Relaxed structures: Co2NiCu2

In Co2NiCu2, every Co atom was replaced by Fe, Ru or Rh. Each began in the structure of Co2NiCu2, and the atoms and the lattice relaxed within its symmetry.

Ru2NiCu2 (Immm), held on the lattice of Co2NiCu2, relaxed in PBEsol (VASP):
{"group": "Immm", "cell": {"a": 2.478, "b": 3.492, "c": 12.4}, "sites": [["Cu", "4i", 0, 0, 0.0923], ["Ni", "2c", 0, 0, 0.5], ["Ru", "4i", 0, 0, 0.3]]}
